Relaxed structures: Ti4NbAl11

In Ti4NbAl11, one Nb atom in 4 was replaced by Zr, Hf or Ta. All runs used one cell of 64 atoms, in which the atoms and the lattice relaxed.

Ti4NbAl11 (P4mm), relaxed in r2SCAN+D3(BJ):
{"group": "P4mm", "cell": {"a": 3.885, "c": 16.392}, "sites": [["Al", "1a", 0, 0, 0.3757], ["Al", "1a", 0, 0, 0.6244], ["Al", "1b", 0.5, 0.5, 0.8747], ["Al", "2c", 0, 0.5, 0.2518], ["Al", "2c", 0, 0.5, 0.4993], ["Al", "2c", 0, 0.5, 0.749], ["Al", "2c", 0, 0.5, 0.9995], ["Nb", "1a", 0, 0, 0.1206], ["Ti", "1a", 0, 0, 0.8786], ["Ti", "1b", 0.5, 0.5, 0.1317], ["Ti", "1b", 0.5, 0.5, 0.3778], ["Ti", "1b", 0.5, 0.5, 0.6175]]}

Zr substituting for Nb in Ti4NbAl11 (P4mm), 1 in 4, relaxed in r2SCAN:
{"group": "I4mm", "cell": {"a": 7.832, "c": 33.043}, "sites": [["Al", "2a", 0, 0, 0.1878], ["Al", "2a", 0, 0, 0.3125], ["Al", "2a", 0, 0, 0.6878], ["Al", "2a", 0, 0, 0.8118], ["Al", "4b", 0, 0.5, 0.1879], ["Al", "4b", 0, 0.5, 0.3119], ["Al", "8c", 0.2496, 0.2496, 0.0629], ["Al", "8d", 0, 0.2497, 0.0004], ["Al", "8d", 0, 0.2497, 0.8736], ["Al", "8d", 0, 0.2498, 0.2503], ["Al", "8d", 0, 0.25, 0.6256], ["Al", "8d", 0, 0.25, 0.1257], ["Al", "8d", 0, 0.2501, 0.7503], ["Al", "8d", 0, 0.2528, 0.5008], ["Al", "8d", 0, 0.2531, 0.3739], ["Nb", "2a", 0, 0, 0.9396], ["Nb", "4b", 0, 0.5, 0.4395], ["Ti", "2a", 0, 0, 0.0612], ["Ti", "2a", 0, 0, 0.5605], ["Ti", "4b", 0, 0.5, 0.0612], ["Ti", "8c", 0.2456, 0.2456, 0.9338], ["Ti", "8c", 0.25, 0.25, 0.6914], ["Ti", "8c", 0.25, 0.25, 0.3107], ["Zr", "2a", 0, 0, 0.4402]]}

Zr substituting for Nb in Ti4NbAl11 (P4mm), 1 in 4, relaxed in PBEsol:
{"group": "I4mm", "cell": {"a": 7.807, "c": 32.955}, "sites": [["Al", "2a", 0, 0, 0.1879], ["Al", "2a", 0, 0, 0.3127], ["Al", "2a", 0, 0, 0.6878], ["Al", "2a", 0, 0, 0.812], ["Al", "4b", 0, 0.5, 0.1879], ["Al", "4b", 0, 0.5, 0.3122], ["Al", "8c", 0.2497, 0.2497, 0.0626], ["Al", "8d", 0, 0.2496, 0.0001], ["Al", "8d", 0, 0.2497, 0.2504], ["Al", "8d", 0, 0.2497, 0.8739], ["Al", "8d", 0, 0.25, 0.6256], ["Al", "8d", 0, 0.25, 0.1256], ["Al", "8d", 0, 0.2501, 0.7504], ["Al", "8d", 0, 0.2528, 0.5004], ["Al", "8d", 0, 0.2529, 0.3742], ["Nb", "2a", 0, 0, 0.9395], ["Nb", "4b", 0, 0.5, 0.4395], ["Ti", "2a", 0, 0, 0.061], ["Ti", "2a", 0, 0, 0.5603], ["Ti", "4b", 0, 0.5, 0.061], ["Ti", "8c", 0.2456, 0.2456, 0.9339], ["Ti", "8c", 0.2499, 0.2499, 0.3109], ["Ti", "8c", 0.25, 0.25, 0.6915], ["Zr", "2a", 0, 0, 0.4401]]}

Zr substituting for Nb in Ti4NbAl11 (P4mm), 1 in 4, relaxed in r2SCAN+D3(BJ):
{"group": "I4mm", "cell": {"a": 7.786, "c": 32.829}, "sites": [["Al", "2a", 0, 0, 0.1877], ["Al", "2a", 0, 0, 0.3125], ["Al", "2a", 0, 0, 0.6878], ["Al", "2a", 0, 0, 0.8118], ["Al", "4b", 0, 0.5, 0.1878], ["Al", "4b", 0, 0.5, 0.3119], ["Al", "8c", 0.2497, 0.2497, 0.063], ["Al", "8d", 0, 0.2497, 0.8735], ["Al", "8d", 0, 0.2497, 0.0005], ["Al", "8d", 0, 0.2498, 0.2503], ["Al", "8d", 0, 0.2499, 0.6257], ["Al", "8d", 0, 0.25, 0.1257], ["Al", "8d", 0, 0.2501, 0.7502], ["Al", "8d", 0, 0.2526, 0.5009], ["Al", "8d", 0, 0.253, 0.3738], ["Nb", "2a", 0, 0, 0.9396], ["Nb", "4b", 0, 0.5, 0.4396], ["Ti", "2a", 0, 0, 0.0612], ["Ti", "2a", 0, 0, 0.5606], ["Ti", "4b", 0, 0.5, 0.0612], ["Ti", "8c", 0.2458, 0.2458, 0.9338], ["Ti", "8c", 0.25, 0.25, 0.3107], ["Ti", "8c", 0.25, 0.25, 0.6914], ["Zr", "2a", 0, 0, 0.4402]]}

Hf substituting for Nb in Ti4NbAl11 (P4mm), 1 in 4, relaxed in r2SCAN:
{"group": "I4mm", "cell": {"a": 7.83, "c": 33.02}, "sites": [["Al", "2a", 0, 0, 0.1878], ["Al", "2a", 0, 0, 0.3124], ["Al", "2a", 0, 0, 0.6878], ["Al", "2a", 0, 0, 0.8119], ["Al", "4b", 0, 0.5, 0.1879], ["Al", "4b", 0, 0.5, 0.312], ["Al", "8c", 0.2498, 0.2498, 0.0628], ["Al", "8d", 0, 0.2499, 0.8738], ["Al", "8d", 0, 0.2499, 0.0003], ["Al", "8d", 0, 0.2499, 0.2503], ["Al", "8d", 0, 0.25, 0.6256], ["Al", "8d", 0, 0.25, 0.1256], ["Al", "8d", 0, 0.2501, 0.7503], ["Al", "8d", 0, 0.2517, 0.5005], ["Al", "8d", 0, 0.2525, 0.3741], ["Hf", "2a", 0, 0, 0.4401], ["Nb", "2a", 0, 0, 0.9396], ["Nb", "4b", 0, 0.5, 0.4395], ["Ti", "2a", 0, 0, 0.061], ["Ti", "2a", 0, 0, 0.5606], ["Ti", "4b", 0, 0.5, 0.061], ["Ti", "8c", 0.2467, 0.2467, 0.9338], ["Ti", "8c", 0.2499, 0.2499, 0.3109], ["Ti", "8c", 0.25, 0.25, 0.1914]]}

Hf substituting for Nb in Ti4NbAl11 (P4mm), 1 in 4, relaxed in PBEsol:
{"group": "I4mm", "cell": {"a": 7.806, "c": 32.933}, "sites": [["Al", "2a", 0, 0, 0.1879], ["Al", "2a", 0, 0, 0.3126], ["Al", "2a", 0, 0, 0.6879], ["Al", "2a", 0, 0, 0.8121], ["Al", "4b", 0, 0.5, 0.1879], ["Al", "4b", 0, 0.5, 0.3122], ["Al", "8c", 0.2498, 0.2498, 0.0625], ["Al", "8d", 0, 0.2499, 0.2505], ["Al", "8d", 0, 0.2499, 0.8741], ["Al", "8d", 0, 0.2499, 0.9999], ["Al", "8d", 0, 0.25, 0.6255], ["Al", "8d", 0, 0.25, 0.1255], ["Al", "8d", 0, 0.2501, 0.7505], ["Al", "8d", 0, 0.2519, 0.5002], ["Al", "8d", 0, 0.2526, 0.3743], ["Hf", "2a", 0, 0, 0.44], ["Nb", "2a", 0, 0, 0.9395], ["Nb", "4b", 0, 0.5, 0.4395], ["Ti", "2a", 0, 0, 0.0608], ["Ti", "2a", 0, 0, 0.5604], ["Ti", "4b", 0, 0.5, 0.0609], ["Ti", "8c", 0.2467, 0.2467, 0.9338], ["Ti", "8c", 0.2498, 0.2498, 0.311], ["Ti", "8c", 0.25, 0.25, 0.1915]]}

Hf substituting for Nb in Ti4NbAl11 (P4mm), 1 in 4, relaxed in r2SCAN+D3(BJ):
{"group": "I4mm", "cell": {"a": 7.784, "c": 32.804}, "sites": [["Al", "2a", 0, 0, 0.1878], ["Al", "2a", 0, 0, 0.3124], ["Al", "2a", 0, 0, 0.6878], ["Al", "2a", 0, 0, 0.8119], ["Al", "4b", 0, 0.5, 0.1878], ["Al", "4b", 0, 0.5, 0.312], ["Al", "8c", 0.2498, 0.2498, 0.0629], ["Al", "8d", 0, 0.2498, 0.8737], ["Al", "8d", 0, 0.2499, 0.0004], ["Al", "8d", 0, 0.2499, 0.2503], ["Al", "8d", 0, 0.25, 0.6257], ["Al", "8d", 0, 0.25, 0.1256], ["Al", "8d", 0, 0.2501, 0.7503], ["Al", "8d", 0, 0.2516, 0.5006], ["Al", "8d", 0, 0.2525, 0.3739], ["Hf", "2a", 0, 0, 0.4401], ["Nb", "2a", 0, 0, 0.9397], ["Nb", "4b", 0, 0.5, 0.4396], ["Ti", "2a", 0, 0, 0.061], ["Ti", "2a", 0, 0, 0.5607], ["Ti", "4b", 0, 0.5, 0.061], ["Ti", "8c", 0.2469, 0.2469, 0.9338], ["Ti", "8c", 0.2499, 0.2499, 0.3109], ["Ti", "8c", 0.25, 0.25, 0.1914]]}

Ta substituting for Nb in Ti4NbAl11 (P4mm), 1 in 4, relaxed in r2SCAN:
{"group": "I4mm", "cell": {"a": 7.816, "c": 32.985}, "sites": [["Al", "2a", 0, 0, 0.1878], ["Al", "2a", 0, 0, 0.3121], ["Al", "2a", 0, 0, 0.6879], ["Al", "2a", 0, 0, 0.8122], ["Al", "4b", 0, 0.5, 0.1879], ["Al", "4b", 0, 0.5, 0.3122], ["Al", "8c", 0.25, 0.25, 0.5625], ["Al", "8d", 0, 0.2497, 0.5], ["Al", "8d", 0, 0.2498, 0.3743], ["Al", "8d", 0, 0.25, 0.7504], ["Al", "8d", 0, 0.25, 0.0001], ["Al", "8d", 0, 0.25, 0.1255], ["Al", "8d", 0, 0.25, 0.6255], ["Al", "8d", 0, 0.25, 0.2504], ["Al", "8d", 0, 0.2501, 0.8743], ["Nb", "2a", 0, 0, 0.9396], ["Nb", "4b", 0, 0.5, 0.4396], ["Ta", "2a", 0, 0, 0.4396], ["Ti", "2a", 0, 0, 0.0606], ["Ti", "2a", 0, 0, 0.5607], ["Ti", "4b", 0, 0.5, 0.0606], ["Ti", "8c", 0.2495, 0.2495, 0.4341], ["Ti", "8c", 0.2499, 0.2499, 0.3112], ["Ti", "8c", 0.25, 0.25, 0.1913]]}

Ta substituting for Nb in Ti4NbAl11 (P4mm), 1 in 4, relaxed in PBEsol:
{"group": "I4mm", "cell": {"a": 7.793, "c": 32.898}, "sites": [["Al", "2a", 0, 0, 0.1879], ["Al", "2a", 0, 0, 0.3124], ["Al", "2a", 0, 0, 0.6879], ["Al", "2a", 0, 0, 0.8124], ["Al", "4b", 0, 0.5, 0.1879], ["Al", "4b", 0, 0.5, 0.3124], ["Al", "8c", 0.25, 0.25, 0.5623], ["Al", "8d", 0, 0.2498, 0.4997], ["Al", "8d", 0, 0.25, 0.3746], ["Al", "8d", 0, 0.25, 0.7506], ["Al", "8d", 0, 0.25, 0.9997], ["Al", "8d", 0, 0.25, 0.1254], ["Al", "8d", 0, 0.25, 0.6254], ["Al", "8d", 0, 0.25, 0.2505], ["Al", "8d", 0, 0.2501, 0.8746], ["Nb", "2a", 0, 0, 0.9396], ["Nb", "4b", 0, 0.5, 0.4396], ["Ta", "2a", 0, 0, 0.4396], ["Ti", "2a", 0, 0, 0.0604], ["Ti", "2a", 0, 0, 0.5605], ["Ti", "4b", 0, 0.5, 0.0604], ["Ti", "8c", 0.2496, 0.2496, 0.4342], ["Ti", "8c", 0.2499, 0.2499, 0.3114], ["Ti", "8c", 0.25, 0.25, 0.1914]]}

Ta substituting for Nb in Ti4NbAl11 (P4mm), 1 in 4, relaxed in r2SCAN+D3(BJ):
{"group": "I4mm", "cell": {"a": 7.772, "c": 32.768}, "sites": [["Al", "2a", 0, 0, 0.1878], ["Al", "2a", 0, 0, 0.3121], ["Al", "2a", 0, 0, 0.6878], ["Al", "2a", 0, 0, 0.8122], ["Al", "4b", 0, 0.5, 0.1878], ["Al", "4b", 0, 0.5, 0.3122], ["Al", "8c", 0.25, 0.25, 0.5626], ["Al", "8d", 0, 0.2497, 0.5001], ["Al", "8d", 0, 0.2499, 0.3742], ["Al", "8d", 0, 0.25, 0.7504], ["Al", "8d", 0, 0.25, 0.6255], ["Al", "8d", 0, 0.25, 0.0002], ["Al", "8d", 0, 0.25, 0.1255], ["Al", "8d", 0, 0.25, 0.2504], ["Al", "8d", 0, 0.2501, 0.8742], ["Nb", "2a", 0, 0, 0.9397], ["Nb", "4b", 0, 0.5, 0.4397], ["Ta", "2a", 0, 0, 0.4397], ["Ti", "2a", 0, 0, 0.0606], ["Ti", "2a", 0, 0, 0.5607], ["Ti", "4b", 0, 0.5, 0.0606], ["Ti", "8c", 0.2496, 0.2496, 0.4341], ["Ti", "8c", 0.2499, 0.2499, 0.3112], ["Ti", "8c", 0.25, 0.25, 0.1912]]}
